HfTiGe2 (P2/m)

The starting structure is that of TiSi (Amm2), with half of the Ti replaced by Hf and Si replaced by Ge in one ordered arrangement.

How was it computed?
The DFT code relaxed the cell in r2SCAN, with the DFT code's soft PAW datasets, plane waves to 500 eV, Gaussian smearing of 0.1 eV. A copy was also relaxed with the hybrid HSE06.

Computing times, on virtual CPUs of a shared Intel Xeon server
Method | k-points | One run
r2SCAN | 12×9×6 | 79 s on 1 CPU
r2SCAN+SOC | 12×9×6 | 2.4 min on 2 CPUs
HSE06 | 10×7×5 | 1.8 min on 2 CPUs
PBEsol+DMFT (w2dynamics) | 12×10×6 | not given
One run is the wall time to compute the 4-atom cell from scratch, at fixed geometry with those k-points, plus any analysis of its bands, orbitals and charges, which differs between methods. DMFT's k-points and times are for primitive cells, which can have fewer atoms, and one run covers its bands and all the iterations of its loop.

The plasma energy is the unscreened one, from the bands' slopes on the Fermi surface, which was sampled on a fine grid of its own, and not on the k-mesh. It is not the plasmon's energy, which is shifted by transitions between bands. Among metals that have been measured, Drude fits to optical data mostly come within 10% of such values for simple and noble metals. They are up to about 40% lower for transition metals and their compounds, and lower still for strongly correlated ones. The mean over directions is a root mean square. Spin-orbit coupling can matter with Hf: in tests on metals with 5d elements, it lowered the plasma energy by 5% typically and 17% at most. The product ρλ of resistivity and mean free path follows from the Fermi surface alone, which was sampled on a fine grid of its own, and not on the k-mesh. It assumes one mean free path λ for all electrons, and gives neither ρ nor λ by itself. The smaller it is, the less resistivity a thin film's or wire's surfaces add. As a guide to real films it is rough: among metals that have been measured, fits to resistivity against thickness match it for some, and are larger for most, at times tenfold. The mean over directions is a harmonic one. Spin-orbit coupling can matter with Hf: in tests on W and Pt, it raised ρλ by 10 to 25%. HSE06 tends to make a metal's bands too wide and its moments too large, so a GGA is often nearer to measurement.

Where are the atoms?
The crystal is monoclinic (P2/m). Its primitive cell in extended XYZ format, in Å:
4
Lattice="3.093 0 -0.1078 0 3.7427 0 -1.2491 0 6.0416" pbc="T T T"
Ti 2.904 0 0.051
Ge 1.056 1.871 1.512
Ge 0.41 1.871 4.739
Hf 2.28 0 3.072

What is known of its stability?
At 0 K, PBEsol in a DFT program finds an imaginary vibration in a supercell of 128 atoms, which may only come from too few k-points, though HSE06 finds no imaginary vibration at the zone centre.

What does the calculation predict?
Method | Formation energy (eV/atom) | Volume per atom (Å³) | Drude plasma energy (mean over directions), in eV | Resistivity times mean free path, ρλ (mean over directions), in 10⁻¹⁶ Ω m²
r2SCAN | −0.482 | 17.36 | 4.12 | 17.5
HSE06 | −0.508 | 17.36 | n/a | n/a

It has no band gap in r2SCAN, and the states at the Fermi level are mainly Ti d and Hf d. It has none in HSE06 either. Dynamical mean-field theory (PBEsol+DMFT in w2dynamics; U = 3.7 eV and J = 0.57 eV on Ti d) describes the paramagnet at 600 K. Such results depend on U and J. The paramagnet is a Fermi liquid. It has a mass enhancement of 1.1 and no large unscreened d moment.